Relaxed structures: Pb2HfTiO6

In Pb2HfTiO6, every Ti atom was replaced by Zr, Nb, Ru or Sn. Each began in the structure of Pb2HfTiO6, and the atoms and the lattice relaxed within its symmetry.

Pb2HfTiO6 (I4mm), relaxed in PBEsol (GPAW):
{"group": "I4mm", "cell": {"a": 5.669, "c": 8.212}, "sites": [["Hf", "2a", 0, 0, 0.2734], ["O", "2a", 0, 0, 0.0343], ["O", "2a", 0, 0, 0.5494], ["O", "8c", 0.2434, 0.2434, 0.8048], ["Pb", "4b", 0, 0.5, 0.4968], ["Ti", "2a", 0, 0, 0.774]]}

Pb2HfNbO6 (I4mm), held on the lattice of Pb2HfTiO6, relaxed in PBEsol (GPAW):
{"group": "I4mm", "cell": {"a": 5.669, "c": 8.213}, "sites": [["Hf", "2a", 0, 0, 0.2827], ["Nb", "2a", 0, 0, 0.7832], ["O", "2a", 0, 0, 0.0318], ["O", "2a", 0, 0, 0.5411], ["O", "8c", 0.2455, 0.2455, 0.7924], ["Pb", "4b", 0, 0.5, 0.0178]]}
